Crystal record: HfPdAu (I4mm)

This crystal was modelled from HfPdCu (I4mm) by replacing Cu by Au.

Method
Structure relaxed by r2SCAN in our DFT code. Relaxed separately: the hybrid HSE06 (our DFT code), PBEsol (our DFT code) and the machine-learned potential PET-OMat-S.

Computing times, on virtual CPUs of a shared AMD EPYC server
Method | k-points | One run
r2SCAN (our DFT code) | 12×12×12 | 74 s on 1 CPU
r2SCAN (GPAW) | 12×12×12 | not given
PBEsol (our DFT code) | 12×12×12 | 60 s on 1 CPU
r2SCAN+rVV10 (our DFT code) | 12×12×12 | 53 s on 1 CPU
HSE06 (our DFT code) | 10×10×10 | 48 s on 6 CPUs
RPA@PBEsol (VASP) | n/a | not given
PET-OMat-S | n/a | under 1 s on 1 CPU
One run is the wall time to compute the 3-atom cell from scratch, at fixed geometry with those k-points, plus any analysis of its bands, orbitals and charges, which differs between methods. The RPA's time for a cell covers about twenty starts of its program, on the primitive cell and several k-meshes, which count as one run.

The Fermi velocity is from interpolated bands, which at times puts it 10 to 20% too low. HSE06 tends to make a metal's bands too wide and its moments too large, so a GGA is often nearer to measurement. The density of states is a broadened average over interpolated bands, and can be 20% or more from the value at the Fermi level itself.

Properties
Property | r2SCAN | HSE06 | PBEsol | PET-OMat-S
Formation energy (eV/atom) | −0.812 | −0.883 | −0.801 | −0.792
Volume per atom (Å³) | 17.53 | 17.57 | 17.19 | 17.83
Bulk modulus (GPa) | 176 | 172 | 182 | 158
Density of states at E_F (states/eV per atom) | 0.33 | 0.27 | 0.36 | n/a
Shear modulus (GPa) | 65 | 70 | 66 | 57
Highest phonon at Γ (cm⁻¹) | n/a | 170 | 171 | 165
Mean Fermi velocity (10⁵ m/s) | 6.1 | 7.0 | 5.7 | n/a

It has no band gap in r2SCAN. It has none in HSE06 either.

Stability
At 0 K, PBEsol finds no imaginary vibration at the zone centre. The RPA's numerical error is about 5 meV per atom in a crystal with a clear gap and 15 in one without (40 in a magnetic metal), or at times three times that, so it doesn't resolve smaller differences. In RPA@PBEsol (VASP), at the r2SCAN geometry and so with some strain energy, this crystal's formation energy from the elements is −0.802 eV/atom.

Structure
{"space_group": "I4mm (No. 107)", "abc_angstrom": [3.487, 3.487, 8.651], "angles": [90, 90, 90], "sites": [["Au", "2a", 0, 0, 0.3347], ["Pd", "2a", 0, 0, 0.6615], ["Hf", "2a", 0, 0, 0.0026]]}